Relaxed structures: IrAl2

In IrAl2, every Ir atom was replaced by Cu, Mo or Ru. Each began in the structure of IrAl2, and the atoms and the lattice relaxed within its symmetry.

IrAl2 (P4/mmm), relaxed in PBE (SIESTA):
{"group": "P4/mmm", "cell": {"a": 4.307, "c": 2.817}, "sites": [["Al", "2f", 0, 0.5, 0], ["Ir", "1b", 0, 0, 0.5]]}

CuAl2 (P4/mmm), unstable to distortion according to a learned potential, relaxed in PBEsol (our DFT code):
{"group": "P4/mmm", "cell": {"a": 4.081, "c": 2.85}, "sites": [["Al", "2f", 0, 0.5, 0], ["Cu", "1b", 0, 0, 0.5]]}

CuAl2 (P4/mmm), unstable to distortion according to a learned potential, relaxed in PBE (SIESTA):
{"group": "P4/mmm", "cell": {"a": 4.145, "c": 2.9}, "sites": [["Al", "2f", 0, 0.5, 0], ["Cu", "1b", 0, 0, 0.5]]}

MoAl2 (P4/mmm), relaxed in WC (GPAW):
{"group": "P4/mmm", "cell": {"a": 4.528, "c": 2.748}, "sites": [["Al", "2f", 0, 0.5, 0], ["Mo", "1b", 0, 0, 0.5]]}

RuAl2 (P4/mmm), relaxed in PBEsol (our DFT code):
{"group": "P4/mmm", "cell": {"a": 4.186, "c": 2.834}, "sites": [["Al", "2f", 0, 0.5, 0], ["Ru", "1b", 0, 0, 0.5]]}

RuAl2 (P4/mmm), relaxed in WC (GPAW):
{"group": "P4/mmm", "cell": {"a": 4.194, "c": 2.841}, "sites": [["Al", "2f", 0, 0.5, 0], ["Ru", "1b", 0, 0, 0.5]]}

RuAl2 (P4/mmm), relaxed in PBE (SIESTA):
{"group": "P4/mmm", "cell": {"a": 4.238, "c": 2.863}, "sites": [["Al", "2f", 0, 0.5, 0], ["Ru", "1b", 0, 0, 0.5]]}

CuAl2 (P4/mmm), held on the lattice of IrAl2, relaxed in PBEsol (our DFT code):
{"group": "P4/mmm", "cell": {"a": 4.252, "c": 2.795}, "sites": [["Al", "2f", 0, 0.5, 0], ["Cu", "1b", 0, 0, 0.5]]}

CuAl2 (P4/mmm), held on the lattice of IrAl2, relaxed in WC (GPAW):
{"group": "P4/mmm", "cell": {"a": 4.261, "c": 2.802}, "sites": [["Al", "2f", 0, 0.5, 0], ["Cu", "1b", 0, 0, 0.5]]}

CuAl2 (P4/mmm), held on the lattice of IrAl2, relaxed in r2SCAN (our DFT code):
{"group": "P4/mmm", "cell": {"a": 4.259, "c": 2.799}, "sites": [["Al", "2f", 0, 0.5, 0], ["Cu", "1b", 0, 0, 0.5]]}

CuAl2 (P4/mmm), held on the lattice of IrAl2, relaxed in PBE (SIESTA):
{"group": "P4/mmm", "cell": {"a": 4.307, "c": 2.817}, "sites": [["Al", "2f", 0, 0.5, 0], ["Cu", "1b", 0, 0, 0.5]]}
